Computed properties of Cu2InBTeSe3 (P1)

Cu2InBTeSe3 was derived from Cu2InBSe4 (I-4) by replacing 25% of the Se by Te in an ordered pattern.

Method
We optimised the atoms and lattice with plane-wave HSE06 in our DFT code. We then ran G0W0@r2SCAN (VASP) on the result. For comparison we relaxed it with r2SCAN (our DFT code).

Computing times, on virtual CPUs of a shared AMD EPYC server
Method | k-points | One run
HSE06 (our DFT code) | 3×3×3 | 97 s on 1 CPU
r2SCAN (our DFT code) | 6×6×6 | 3.9 min on 1 CPU
r2SCAN+SOC (our DFT code) | 6×6×6 | 5 min on 4 CPUs
G0W0@r2SCAN (VASP) | 3×3×3 | not given
One run is the wall time to compute the 8-atom cell from scratch, at fixed geometry with those k-points, plus any analysis of its bands, orbitals and charges, which differs between methods. Semilocal runs correct the energies, forces and stresses of HSE06 (our DFT code) for a coarse k-mesh, and a single run's time leaves them out.

The G0W0@r2SCAN gap is rough, as its basis and k-mesh aren't fully converged. Spin-orbit coupling is left out of the properties listed below, though the crystal holds Te. The HSE06 k-mesh is coarse, which can put its gap about 0.05 eV off.

Structure
The crystal is triclinic (P1). Its primitive cell in POSCAR format:
Cu2InBTeSe3
1.0
-2.8508 2.7993 5.4958
2.8017 -2.8797 5.5116
2.8499 2.8789 -5.5362
B Cu Te Se In
1 2 1 3 1
Direct
0.7551 0.2574 0.5222
0.0188 0.9884 0.9938
0.2357 0.741 0.4823
0.6554 0.1211 0.055
0.8708 0.9384 0.5279
0.0643 0.5937 0.9483
0.4111 0.3479 0.4764
0.4889 0.512 0.9941

Stability
At 0 K, HSE06 finds no imaginary vibration at the zone centre. Its HSE06 energy of mixing from Cu2InBSe4 and Cu2InBTe4 in the I-4 structure is +13 meV/atom.

Properties
Property | Method and value
Band gap (eV) | HSE06 gives 1.58, G0W0@r2SCAN gives 1.17, r2SCAN gives 0.85
Formation energy (eV/atom) | HSE06 gives −0.324, r2SCAN gives −0.269
Volume per atom (Å³) | HSE06 gives 22.08, r2SCAN gives 21.86
Harmonic-mean electron mass (m_e) | r2SCAN gives 0.114
Harmonic-mean hole mass (m_e) | r2SCAN gives 0.26

In HSE06 the gap is direct.